Relaxed structures: HfS2

In a sheet of HfS2, a fraction x of the S atoms was replaced by Te. Every composition used one cell of 12 atoms with 8 of these sites, and the atoms and the in-plane lattice relaxed.

A sheet of Hf4TeS7, relaxed in r2SCAN (VASP):
12
Lattice="7.3555 0 0 -3.6778 6.3701 0 0 0 15.9706" pbc="T T F"
S 1.818 1.074 6.547
S 5.538 1.074 6.547
S 0 4.222 6.547
S 3.678 4.247 6.525
Hf 3.678 0 7.947
Hf 1.866 3.201 7.934
Hf 5.489 3.201 7.934
Hf 3.678 6.338 7.934
S 3.678 2.112 9.349
S -1.829 5.314 9.349
S 1.829 5.314 9.349
Te 0 2.123 9.861

A sheet of Hf4TeS7, relaxed in PBEsol (GPAW):
12
Lattice="7.2643 0 0 -3.6321 6.2911 0 0 0 15.9706" pbc="T T F"
S 1.795 1.061 6.525
S 5.469 1.061 6.525
S 0 4.17 6.525
S 3.632 4.194 6.509
Hf 3.632 0 7.948
Hf 1.842 3.16 7.934
Hf 5.423 3.16 7.934
Hf 3.632 6.262 7.934
S 3.632 2.083 9.374
S -1.804 5.25 9.374
S 1.804 5.25 9.374
Te 0 2.097 9.87

A sheet of HfTeS, relaxed in PBEsol (GPAW):
12
Lattice="7.4384 0.0689 0 -3.6595 6.3385 0 0 0 16.1295" pbc="T T F"
Te 5.584 1.111 6.155
Te 3.754 4.28 6.155
S 1.846 1.066 6.704
S 0.016 4.235 6.704
Hf 0 0 8.065
Hf 3.719 0.034 8.065
Hf -1.83 3.169 8.065
Hf 1.889 3.204 8.065
S 3.763 2.173 9.426
S 1.933 5.342 9.426
Te 0.025 2.127 9.975
Te -1.805 5.296 9.975

A sheet of Hf4Te7S, relaxed in r2SCAN (VASP):
12
Lattice="7.9061 0 0 -3.9531 6.8469 0 0 0 16.2885" pbc="T T F"
Te 1.956 1.129 6.411
Te 5.95 1.129 6.411
Te 3.953 4.588 6.411
Te 0 4.565 6.463
Hf 0 0 8.189
Hf 3.953 0.064 8.199
Hf 2.032 3.391 8.199
Hf 5.874 3.391 8.199
S 3.953 2.282 9.428
Te 0 2.293 9.94
Te -1.967 5.701 9.94
Te 1.967 5.701 9.94

A sheet of Hf4Te7S, relaxed in PBEsol (GPAW):
12
Lattice="7.7048 0 0 -3.8524 6.6726 0 0 0 16.2885" pbc="T T F"
Te 1.914 1.105 6.374
Te 5.791 1.105 6.374
Te 0 4.448 6.428
Te 3.852 4.463 6.374
Hf 0 0 8.175
Hf 3.852 0.055 8.204
Hf 1.973 3.309 8.204
Hf 5.731 3.309 8.204
S 3.852 2.224 9.476
Te 0 2.231 9.972
Te -1.921 5.557 9.972
Te 1.921 5.557 9.972

A sheet of HfTe2, relaxed in r2SCAN (VASP):
12
Lattice="8.0313 0 0 -4.0156 6.9553 0 0 0 16.3415" pbc="T T F"
Te 2.008 1.159 6.445
Te 6.023 1.159 6.445
Te 0 4.637 6.445
Te 4.016 4.637 6.445
Hf 0 0 8.171
Hf 4.016 0 8.171
Hf -2.008 3.478 8.171
Hf 2.008 3.478 8.171
Te 0 2.318 9.897
Te 4.016 2.318 9.897
Te -2.008 5.796 9.897
Te 2.008 5.796 9.897

A sheet of HfTe2, relaxed in PBEsol (GPAW):
12
Lattice="7.7931 0 0 -3.8966 6.749 0 0 0 16.3415" pbc="T T F"
Te 1.948 1.125 6.401
Te 5.845 1.125 6.401
Te 0 4.499 6.401
Te 3.897 4.499 6.401
Hf 0 0 8.171
Hf 3.897 0 8.171
Hf -1.948 3.375 8.171
Hf 1.948 3.375 8.171
Te 0 2.25 9.94
Te 3.897 2.25 9.94
Te -1.948 5.624 9.94
Te 1.948 5.624 9.94
